Relaxed structures: Ge3Si3C4

Hydrostatic pressure was applied to Ge3Si3C4. The atoms and the lattice relaxed at each pressure.

Ge3Si3C4 (R3m), unstable to distortion according to a learned potential, relaxed in r2SCAN+rVV10 (VASP):
{"group": "R3m", "cell": {"a": 2.912, "c": 53.619}, "sites": [["C", "3a", 0, 0, 0.2943], ["C", "3a", 0, 0, 0.5708], ["C", "3a", 0, 0, 0.6794], ["C", "3a", 0, 0, 0.9518], ["Ge", "3a", 0, 0, 0.1505], ["Ge", "3a", 0, 0, 0.3315], ["Ge", "3a", 0, 0, 0.7163], ["Si", "3a", 0, 0, 0.1034], ["Si", "3a", 0, 0, 0.5356], ["Si", "3a", 0, 0, 0.9164]]}

Ge3Si3C4 (R3m), unstable to distortion according to a learned potential, relaxed in rev-vdW-DF2 (VASP):
{"group": "R3m", "cell": {"a": 2.928, "c": 53.856}, "sites": [["C", "3a", 0, 0, 0.0482], ["C", "3a", 0, 0, 0.3205], ["C", "3a", 0, 0, 0.4292], ["C", "3a", 0, 0, 0.7057], ["Ge", "3a", 0, 0, 0.2833], ["Ge", "3a", 0, 0, 0.6685], ["Ge", "3a", 0, 0, 0.8492], ["Si", "3a", 0, 0, 0.0836], ["Si", "3a", 0, 0, 0.4645], ["Si", "3a", 0, 0, 0.8972]]}

Ge3Si3C4 (R3m), at 1 GPa, relaxed in r2SCAN+rVV10 (VASP):
{"group": "R3m", "cell": {"a": 2.906, "c": 53.06}, "sites": [["C", "3a", 0, 0, 0.2944], ["C", "3a", 0, 0, 0.5704], ["C", "3a", 0, 0, 0.68], ["C", "3a", 0, 0, 0.9518], ["Ge", "3a", 0, 0, 0.1505], ["Ge", "3a", 0, 0, 0.3319], ["Ge", "3a", 0, 0, 0.7172], ["Si", "3a", 0, 0, 0.103], ["Si", "3a", 0, 0, 0.5348], ["Si", "3a", 0, 0, 0.9161]]}

Ge3Si3C4 (R3m), at 1 GPa, relaxed in rev-vdW-DF2 (VASP):
{"group": "R3m", "cell": {"a": 2.921, "c": 53.402}, "sites": [["C", "3a", 0, 0, 0.2943], ["C", "3a", 0, 0, 0.5704], ["C", "3a", 0, 0, 0.68], ["C", "3a", 0, 0, 0.9518], ["Ge", "3a", 0, 0, 0.1508], ["Ge", "3a", 0, 0, 0.3318], ["Ge", "3a", 0, 0, 0.7174], ["Si", "3a", 0, 0, 0.1026], ["Si", "3a", 0, 0, 0.5348], ["Si", "3a", 0, 0, 0.9161]]}

Ge3Si3C4 (R3m), at 2 GPa, relaxed in r2SCAN+rVV10 (VASP):
{"group": "R3m", "cell": {"a": 2.901, "c": 52.57}, "sites": [["C", "3a", 0, 0, 0.2945], ["C", "3a", 0, 0, 0.57], ["C", "3a", 0, 0, 0.6805], ["C", "3a", 0, 0, 0.9517], ["Ge", "3a", 0, 0, 0.1506], ["Ge", "3a", 0, 0, 0.3322], ["Ge", "3a", 0, 0, 0.718], ["Si", "3a", 0, 0, 0.1026], ["Si", "3a", 0, 0, 0.5341], ["Si", "3a", 0, 0, 0.9157]]}

Ge3Si3C4 (R3m), at 2 GPa, relaxed in rev-vdW-DF2 (VASP):
{"group": "R3m", "cell": {"a": 2.914, "c": 52.966}, "sites": [["C", "3a", 0, 0, 0.0482], ["C", "3a", 0, 0, 0.3195], ["C", "3a", 0, 0, 0.4299], ["C", "3a", 0, 0, 0.7057], ["Ge", "3a", 0, 0, 0.2818], ["Ge", "3a", 0, 0, 0.668], ["Ge", "3a", 0, 0, 0.8493], ["Si", "3a", 0, 0, 0.0841], ["Si", "3a", 0, 0, 0.4658], ["Si", "3a", 0, 0, 0.8976]]}

Ge3Si3C4 (R3m), at 4 GPa, relaxed in r2SCAN+rVV10 (VASP):
{"group": "R3m", "cell": {"a": 2.89, "c": 51.839}, "sites": [["C", "3a", 0, 0, 0.0482], ["C", "3a", 0, 0, 0.3187], ["C", "3a", 0, 0, 0.4307], ["C", "3a", 0, 0, 0.7054], ["Ge", "3a", 0, 0, 0.2808], ["Ge", "3a", 0, 0, 0.6672], ["Ge", "3a", 0, 0, 0.8494], ["Si", "3a", 0, 0, 0.0847], ["Si", "3a", 0, 0, 0.467], ["Si", "3a", 0, 0, 0.8978]]}

Ge3Si3C4 (R3m), at 4 GPa, relaxed in rev-vdW-DF2 (VASP):
{"group": "R3m", "cell": {"a": 2.902, "c": 52.322}, "sites": [["C", "3a", 0, 0, 0.0482], ["C", "3a", 0, 0, 0.3189], ["C", "3a", 0, 0, 0.4305], ["C", "3a", 0, 0, 0.7057], ["Ge", "3a", 0, 0, 0.2809], ["Ge", "3a", 0, 0, 0.6676], ["Ge", "3a", 0, 0, 0.8493], ["Si", "3a", 0, 0, 0.0845], ["Si", "3a", 0, 0, 0.4667], ["Si", "3a", 0, 0, 0.8978]]}
